Au8In3Bi (P-6m2)

This crystal was modelled from Ni8In3Bi (P-6m2; itself made from Ni2In by substitution) by replacing Ni by Au.

Quantum ESPRESSO relaxed the cell in PBE, with SPMS 1.0 norm-conserving PBE pseudopotentials, cutoffs of 70 Ry for the orbitals and 280 Ry for the density, and Gaussian smearing of 0.1 eV. A copy was also relaxed with the machine-learned potential MACE-MPA-0 and r2SCAN (VASP).

Computing times, on virtual CPUs of a shared server
Method | k-points | One run
PBE (Quantum ESPRESSO) | 8×8×3 | 4.3 min on 8 CPUs
r2SCAN (VASP) | 8×8×3 | not given
MACE-MPA-0 | n/a | under 1 s on 1 CPU
One run is the wall time to compute the 12-atom cell from scratch, at fixed geometry with those k-points, plus any analysis of its bands, orbitals and charges, which differs between methods.

A machine-learned potential finds that this structure, once disturbed, distorts and gains at least 83 meV per atom. The density of states is a broadened average over interpolated bands, and can be 20% or more from the value at the Fermi level itself. The orbitals' densities at the program's own Fermi level add up to more than the PBE density of states. Two such values in three are over 10% too low, and some by half.

The crystal is hexagonal (P-6m2). Its primitive cell in extended XYZ format, in Å:
12
Lattice="4.9361 0 0 -2.4681 4.2748 0 0 0 11.7203" pbc="T T T"
Au 0 0 1.543
Au 0 0 10.177
Au 2.468 1.425 3.041
Au 0 2.85 0
Au 0 0 7.297
Au 0 0 4.424
Au 2.468 1.425 8.679
Au 0 2.85 5.86
In 0 2.85 2.928
In 2.468 1.425 5.86
In 0 2.85 8.792
Bi 2.468 1.425 0

Formation energy (eV/atom): PBE gives −0.025, MACE-MPA-0 gives −0.057
Volume per atom (Å³): PBE gives 20.61, MACE-MPA-0 gives 20.55, r2SCAN gives 20.02
Density of states within 0.4 eV of E_F (states/eV per atom): PBE gives 0.34, r2SCAN gives 0.31

It has no band gap in PBE.

At 0 K, MACE-MPA-0 finds a vibration that is very soft or unstable.